Relaxed structures: Ba2PtCuZn6

In Ba2PtCuZn6, one Zn atom in 18 was replaced by Li, Ga or Cd. All runs used one cell of 30 atoms, in which the atoms and the lattice relaxed.

Ba2PtCuZn6 (R-3m), relaxed in PBEsol:
{"group": "R-3m", "cell": {"a": 6.59, "c": 16.931}, "sites": [["Ba", "6c", 0, 0, 0.2074], ["Cu", "3b", 0, 0, 0.5], ["Pt", "3a", 0, 0, 0], ["Zn", "18h", 0.0694, 0.5347, 0.2794]]}

Ba2PtCuZn6 (R-3m), relaxed in HSE06:
{"group": "R-3m", "cell": {"a": 6.699, "c": 17.433}, "sites": [["Ba", "6c", 0, 0, 0.209], ["Cu", "3b", 0, 0, 0.5], ["Pt", "3a", 0, 0, 0], ["Zn", "18h", 0.0641, 0.532, 0.2775]]}

Li substituting for Zn in Ba2PtCuZn6 (R-3m), 1 in 18, relaxed in r2SCAN:
30
Lattice="-3.2961 5.7434 -0.055 3.3259 5.7606 0 -0.1402 0.0809 -17.2411" pbc="T T T"
Zn -0.099 2.381 -16.315
Zn -1.427 4.664 -16.329
Zn 1.215 4.656 -16.315
Ba -0.092 7.734 -15.118
Cu -0.122 3.911 -14.397
Ba 3.183 5.843 -13.659
Zn -1.452 3.163 -12.475
Zn 1.185 3.156 -12.461
Zn -0.139 5.437 -12.475
Pt -0.125 7.753 -11.559
Zn -2.093 6.557 -10.588
Zn 1.864 6.605 -10.579
Zn -0.073 10.055 -10.588
Ba -0.091 3.893 -9.375
Cu 3.168 5.852 -8.641
Ba -0.157 7.772 -7.981
Zn -0.163 1.575 -6.727
Li -1.972 4.979 -6.658
Zn 1.881 5.114 -6.727
Pt 0.059 3.806 -5.669
Zn 0.072 6.138 -4.845
Zn -1.238 8.396 -4.826
Zn 1.372 8.389 -4.845
Ba -3.249 5.716 -3.636
Cu 0.063 7.644 -2.89
Ba 0.014 3.832 -2.19
Zn -1.282 6.912 -0.97
Zn 1.36 6.896 -0.959
Zn 0.025 9.175 -0.97
Pt -3.274 5.73 -0.055

Li substituting for Zn in Ba2PtCuZn6 (R-3m), 1 in 18, relaxed in PBEsol:
30
Lattice="-3.2918 5.7251 -0.0395 3.3122 5.7368 0 -0.1027 0.0593 -16.8733" pbc="T T T"
Zn -0.072 2.363 -15.983
Zn -1.389 4.626 -15.997
Zn 1.23 4.618 -15.983
Ba -0.067 7.688 -14.758
Cu -0.094 3.879 -14.081
Ba 3.208 5.797 -13.389
Zn -1.405 3.133 -12.172
Zn 1.206 3.128 -12.166
Zn -0.104 5.387 -12.172
Pt -0.095 7.704 -11.296
Zn -2.067 6.51 -10.37
Zn 1.906 6.549 -10.386
Zn -0.047 10.009 -10.37
Ba -0.046 3.851 -9.136
Cu 3.186 5.81 -8.448
Ba -0.106 7.71 -7.832
Zn -0.113 1.544 -6.547
Li -1.976 4.966 -6.514
Zn 1.918 5.063 -6.547
Pt 0.035 3.804 -5.558
Zn 0.049 6.128 -4.752
Zn -1.249 8.37 -4.754
Zn 1.342 8.367 -4.752
Ba -3.257 5.705 -3.522
Cu 0.04 7.626 -2.825
Ba 0.005 3.822 -2.163
Zn -1.284 6.895 -0.916
Zn 1.332 6.88 -0.911
Zn 0.011 9.139 -0.916
Pt -3.278 5.717 -0.041

Li substituting for Zn in Ba2PtCuZn6 (R-3m), 1 in 18, relaxed in HSE06:
30
Lattice="-3.349 5.8142 -0.0402 3.3608 5.821 0 -0.1022 0.059 -17.4215" pbc="T T T"
Zn -0.082 2.363 -16.464
Zn -1.443 4.714 -16.478
Zn 1.274 4.71 -16.464
Ba -0.082 7.809 -15.276
Cu -0.097 3.937 -14.544
Ba 3.254 5.883 -13.791
Zn -1.462 3.162 -12.621
Zn 1.252 3.158 -12.605
Zn -0.109 5.507 -12.621
Pt -0.106 7.822 -11.667
Zn -2.076 6.633 -10.663
Zn 1.89 6.67 -10.673
Zn -0.061 10.123 -10.663
Ba -0.066 3.919 -9.479
Cu 3.239 5.891 -8.725
Ba -0.12 7.83 -8.037
Zn -0.116 1.602 -6.8
Zn 1.915 5.12 -6.8
Li -1.973 5.02 -6.741
Pt 0.05 3.852 -5.73
Zn 0.043 6.185 -4.869
Zn -1.292 8.508 -4.859
Zn 1.387 8.513 -4.869
Ba -3.314 5.794 -3.666
Cu 0.044 7.736 -2.912
Ba 0.011 3.874 -2.203
Zn -1.33 6.974 -0.985
Zn 1.379 6.965 -0.976
Zn 0.017 9.307 -0.985
Pt -3.334 5.805 -0.048

Ga substituting for Zn in Ba2PtCuZn6 (R-3m), 1 in 18, relaxed in r2SCAN:
30
Lattice="-3.3272 5.7324 0.0212 3.3008 5.7171 0 0.0545 -0.0315 -17.2458" pbc="T T T"
Pt 3.344 5.692 -17.221
Zn 0.016 2.277 -16.29
Zn -1.282 4.552 -16.294
Zn 1.337 4.565 -16.29
Ba 0.007 7.619 -15.076
Cu 0.032 3.793 -14.365
Ba -3.28 5.705 -13.631
Zn -1.273 3.028 -12.435
Zn 1.351 3.032 -12.438
Zn 0.042 5.305 -12.435
Pt 0.027 7.607 -11.499
Zn 2.02 6.456 -10.551
Zn -1.965 6.474 -10.542
Zn 0.013 9.899 -10.542
Ba 0.028 3.795 -9.338
Cu -3.284 5.707 -8.617
Ba 0.082 7.575 -7.859
Zn 0.102 1.51 -6.666
Zn 2.044 4.874 -6.666
Ga -1.987 4.958 -6.714
Pt -0.026 3.827 -5.759
Zn -0.035 6.122 -4.771
Zn -1.348 8.401 -4.797
Zn 1.283 8.404 -4.771
Ba 3.284 5.727 -3.607
Cu -0.036 7.644 -2.852
Ba 0.004 3.809 -2.153
Zn -1.34 6.857 -0.938
Zn 1.298 6.873 -0.938
Zn -0.007 9.166 -0.938

Ga substituting for Zn in Ba2PtCuZn6 (R-3m), 1 in 18, relaxed in PBEsol:
30
Lattice="-3.301 5.704 0.0142 3.2893 5.6972 0 0.0369 -0.0213 -16.9741" pbc="T T T"
Pt 3.316 5.682 -16.949
Zn 0.012 2.28 -16.045
Zn -1.282 4.538 -16.048
Zn 1.321 4.547 -16.045
Ba 0.009 7.591 -14.835
Cu 0.021 3.786 -14.141
Ba -3.271 5.687 -13.429
Zn -1.277 3.029 -12.232
Zn 1.331 3.029 -12.239
Zn 0.028 5.288 -12.232
Pt 0.023 7.583 -11.322
Zn -1.959 6.443 -10.389
Zn 2.007 6.437 -10.395
Zn 0.019 9.869 -10.389
Ba 0.029 3.781 -9.196
Cu -3.273 5.688 -8.485
Ba 0.066 7.558 -7.75
Zn 0.067 1.506 -6.558
Ga -1.971 4.936 -6.617
Zn 2.018 4.886 -6.558
Pt -0.025 3.812 -5.666
Zn -0.011 6.099 -4.705
Zn -1.328 8.363 -4.733
Zn 1.291 8.355 -4.705
Ba 3.283 5.701 -3.54
Cu -0.029 7.613 -2.81
Ba 0.006 3.795 -2.124
Zn -1.322 6.834 -0.914
Zn 1.297 6.847 -0.921
Zn -0.001 9.122 -0.914

Ga substituting for Zn in Ba2PtCuZn6 (R-3m), 1 in 18, relaxed in HSE06:
30
Lattice="-3.362 5.8031 0.0195 3.3447 5.7931 0 0.0503 -0.029 -17.41" pbc="T T T"
Pt 3.382 5.771 -17.38
Zn 0.018 2.285 -16.43
Zn -1.321 4.625 -16.426
Zn 1.374 4.635 -16.43
Ba 0.01 7.718 -15.235
Cu 0.034 3.842 -14.501
Ba 3.383 5.771 -13.768
Zn -1.311 3.061 -12.569
Zn 1.39 3.059 -12.574
Zn 0.038 5.398 -12.569
Pt 0.035 7.704 -11.608
Zn -1.955 6.562 -10.627
Zn 2.026 6.554 -10.622
Zn 0.029 9.999 -10.627
Ba 0.026 3.847 -9.429
Cu -3.311 5.774 -8.697
Ba 0.091 7.672 -7.911
Ga -1.994 5.013 -6.795
Zn 0.12 1.553 -6.741
Zn 2.06 4.913 -6.741
Pt -0.032 3.881 -5.833
Zn -0.041 6.176 -4.808
Zn -1.391 8.527 -4.819
Zn 1.321 8.534 -4.808
Ba 3.327 5.803 -3.666
Cu -0.033 7.743 -2.887
Ba -0.001 3.863 -2.162
Zn -1.381 6.937 -0.973
Zn 1.344 6.948 -0.976
Zn -0.009 9.314 -0.973

Cd substituting for Zn in Ba2PtCuZn6 (R-3m), 1 in 18, relaxed in r2SCAN:
30
Lattice="-3.3012 5.7492 -0.0599 3.3284 5.7649 0 -0.1533 0.0885 -17.3666" pbc="T T T"
Pt -3.42 5.818 -17.411
Zn -0.106 2.383 -16.424
Zn -1.435 4.672 -16.438
Zn 1.212 4.665 -16.424
Ba -0.099 7.743 -15.241
Cu -0.128 3.917 -14.511
Ba 3.178 5.852 -13.753
Zn -1.466 3.17 -12.592
Zn 1.184 3.16 -12.591
Zn -0.15 5.45 -12.592
Pt -0.136 7.765 -11.673
Zn -2.112 6.584 -10.703
Zn 1.843 6.622 -10.673
Zn -0.101 10.067 -10.703
Ba -0.088 3.894 -9.535
Cu 3.128 5.881 -8.741
Ba -0.205 7.805 -8.014
Zn -0.24 1.629 -6.815
Cd -2.005 5.001 -6.79
Zn 1.798 5.159 -6.815
Pt 0.102 3.784 -5.631
Zn 0.109 6.141 -4.824
Zn -1.227 8.395 -4.786
Zn 1.393 8.365 -4.824
Ba -3.253 5.721 -3.649
Cu 0.083 7.639 -2.871
Ba 0.031 3.825 -2.171
Zn -1.277 6.902 -0.973
Zn 0.041 9.185 -0.973
Zn 1.377 6.892 -0.945

Cd substituting for Zn in Ba2PtCuZn6 (R-3m), 1 in 18, relaxed in PBEsol:
30
Lattice="-3.2969 5.7244 -0.0527 3.309 5.7314 0 -0.1368 0.079 -17.0581" pbc="T T T"
Pt -3.401 5.785 -17.096
Zn -1.417 4.639 -16.159
Zn -0.098 2.368 -16.143
Zn 1.21 4.633 -16.143
Ba -0.098 7.698 -14.951
Cu -0.119 3.89 -14.251
Ba 3.177 5.808 -13.522
Zn -1.443 3.146 -12.351
Zn 1.185 3.137 -12.35
Zn -0.137 5.409 -12.351
Pt -0.131 7.718 -11.461
Zn -2.103 6.542 -10.519
Zn 1.85 6.574 -10.503
Zn -0.099 10.013 -10.519
Ba -0.077 3.865 -9.354
Cu 3.121 5.84 -8.584
Ba -0.187 7.75 -7.88
Zn -0.218 1.613 -6.681
Cd -2.002 4.977 -6.66
Zn 1.803 5.113 -6.681
Pt 0.09 3.769 -5.514
Zn 0.087 6.118 -4.749
Zn 1.363 8.328 -4.749
Zn -1.232 8.353 -4.716
Ba -3.261 5.704 -3.569
Cu 0.072 7.6 -2.816
Ba 0.025 3.806 -2.141
Zn -1.278 6.871 -0.937
Zn 1.353 6.86 -0.903
Zn 0.028 9.134 -0.937

Cd substituting for Zn in Ba2PtCuZn6 (R-3m), 1 in 18, relaxed in HSE06:
30
Lattice="-3.3579 5.8203 -0.0468 3.3616 5.8225 0 -0.1195 0.069 -17.5462" pbc="T T T"
Pt -3.449 5.873 -17.58
Zn -0.096 2.364 -16.568
Zn -1.457 4.723 -16.589
Zn 1.266 4.724 -16.568
Ba -0.096 7.819 -15.404
Cu -0.11 3.945 -14.659
Ba 3.246 5.889 -13.879
Zn -1.483 3.169 -12.742
Zn 1.244 3.163 -12.736
Zn -0.124 5.522 -12.742
Pt -0.126 7.836 -11.79
Zn -2.106 6.671 -10.773
Zn 1.856 6.692 -10.761
Zn -0.107 10.134 -10.773
Ba -0.078 3.927 -9.646
Cu 3.181 5.926 -8.824
Ba -0.173 7.863 -8.074
Zn -0.191 1.665 -6.89
Cd -2.01 5.042 -6.87
Zn 1.824 5.156 -6.89
Pt 0.086 3.832 -5.67
Zn 0.088 6.187 -4.84
Zn -1.281 8.503 -4.835
Zn 1.408 8.475 -4.84
Ba -3.313 5.794 -3.688
Cu 0.059 7.729 -2.892
Ba 0.037 3.86 -2.187
Zn -1.326 6.954 -0.994
Zn 1.398 6.956 -0.968
Zn 0.038 9.317 -0.994
